Computed properties of BeSn2ZnTe4 (C2/m)

This crystal was derived from CdSn2ZnTe4 (C2/m; itself made from CdSnTe2 by substitution) by replacing Cd by Be.

We optimised the atoms and lattice with plane-wave PBEsol in VASP, keeping the symmetry. We then ran the hybrid HSE06 (VASP) on the result. For comparison we relaxed it with the machine-learned potential MACE-MPA-0.

Computing times, on virtual CPUs of a shared AMD EPYC server
Method | k-points | One run
PBEsol (VASP) | 10×6×6 | 3.1 min on 4 CPUs
r2SCAN (VASP) | 10×6×6 | 6 min on 8 CPUs
MS0 (VASP) | 10×6×6 | 5.7 min on 8 CPUs
HSE06 (VASP) | 8×6×6 | 65 min on 16 CPUs
MACE-MPA-0 | n/a | under 1 s on 1 CPU
One run is the wall time to compute the 8-atom cell from scratch, at fixed geometry with those k-points, plus any analysis of its bands, orbitals and charges, which differs between methods. HSE06 (VASP) takes its exact exchange from every second k-point along each axis.

HSE06 tends to make a metal's bands too wide and its moments too large, so a GGA is often nearer to measurement. The density of states is a broadened average over interpolated bands, and can be 20% or more from the value at the Fermi level itself. The k-mesh alone can make changes of about 3% in the density of states, so its trend here is hardly resolved.

data_BeSn2ZnTe4
_symmetry_space_group_name_H-M 'C2/m'
_symmetry_Int_Tables_number 12
_cell_length_a 14.034
_cell_length_b 4.101
_cell_length_c 7.18
_cell_angle_alpha 90
_cell_angle_beta 100.21
_cell_angle_gamma 90
loop_
_atom_site_label
_atom_site_fract_x
_atom_site_fract_y
_atom_site_fract_z
Zn1 0 0.5 0.5
Be1 0 0 0
Sn1 0.2468 0 0.7482
Te1 0.1068 0 0.3524
Te2 0.3952 0 0.1164

At 0 K, MACE-MPA-0 finds it unstable, with imaginary vibration at the zone centre (down to 184i cm⁻¹).

Property | Method and value
Formation energy (eV/atom) | PBEsol gives −0.133, MACE-MPA-0 gives −0.142
Volume per atom (Å³) | PBEsol gives 25.42, MACE-MPA-0 gives 26.56
Density of states at E_F (states/eV per atom) | PBEsol gives 0.29, HSE06 gives 0.19

It has no band gap in PBEsol. It has none in HSE06 either.